Relaxed structures: SnSi2Ge3

The amount of B in SnSi2Ge3 was varied, by putting it in place of one Si atom (site 1 of 2) in cells of 54, 24 and 12 atoms. In each cell the atoms and the lattice relaxed.

B substituting for Si (site 1 of 2) in SnSi2Ge3 (P3m1), 5.56% B, relaxed in LDA:
{"group": "R3m", "cell": {"a": 11.94, "c": 29.616}, "sites": [["B", "3a", 0, 0, 0.1078], ["Ge", "3a", 0, 0, 0.178], ["Ge", "3a", 0, 0, 0.5224], ["Ge", "3a", 0, 0, 0.8539], ["Ge", "9b", 0.1088, 0.5544, 0.3124], ["Ge", "9b", 0.1102, 0.2204, 0.3101], ["Ge", "9b", 0.1107, 0.2215, 0.9777], ["Ge", "9b", 0.1991, 0.0995, 0.0857], ["Ge", "9b", 0.2213, 0.4427, 0.4164], ["Ge", "9b", 0.2221, 0.4442, 0.0836], ["Ge", "18c", 0.0014, 0.3335, 0.1877], ["Si", "3a", 0, 0, 0.4425], ["Si", "3a", 0, 0, 0.7741], ["Si", "9b", 0.2193, 0.1097, 0.0049], ["Si", "9b", 0.2216, 0.4431, 0.336], ["Si", "9b", 0.2222, 0.4443, 0.003], ["Si", "18c", 0.0053, 0.3376, 0.7748], ["Sn", "9b", 0.1069, 0.2139, 0.2216], ["Sn", "9b", 0.1098, 0.5549, 0.2243], ["Sn", "9b", 0.1106, 0.5553, 0.5563]]}

B substituting for Si (site 1 of 2) in SnSi2Ge3 (P3m1), 12.5% B, relaxed in LDA:
{"group": "P3m1", "cell": {"a": 7.889, "c": 9.839}, "sites": [["B", "1a", 0, 0, 0.3431], ["Ge", "1a", 0, 0, 0.1336], ["Ge", "1b", "1/3", "2/3", 0.4166], ["Ge", "1c", "2/3", "1/3", 0.7237], ["Ge", "3d", 0.0012, 0.5006, 0.1054], ["Ge", "3d", 0.1652, 0.3304, 0.7347], ["Ge", "3d", 0.3032, 0.1516, 0.4093], ["Si", "1b", "1/3", "2/3", 0.6603], ["Si", "3d", 0.3298, 0.1649, 0.6512], ["Si", "3d", 0.5021, 0.0041, 0.3445], ["Sn", "1c", "2/3", "1/3", 0.9903], ["Sn", "3d", 0.161, 0.3221, 0.9991]]}

B substituting for Si (site 1 of 2) in SnSi2Ge3 (P3m1), 25% B, relaxed in LDA:
12
Lattice="0 3.3695 1.9454 0 -3.3695 1.9454 19.6651 0 0" pbc="T T T"
Sn 0.116 0 0
Ge 7.028 0 0
Sn 9.641 0 0
Ge 17.168 0 0
Ge 3.848 -1.123 1.945
Si 6.253 -1.123 1.945
Ge 13.986 -1.123 1.945
Si 16.377 -1.123 1.945
Ge 1.39 1.123 1.945
B 3.419 1.123 1.945
Ge 10.828 1.123 1.945
Si 13.189 1.123 1.945
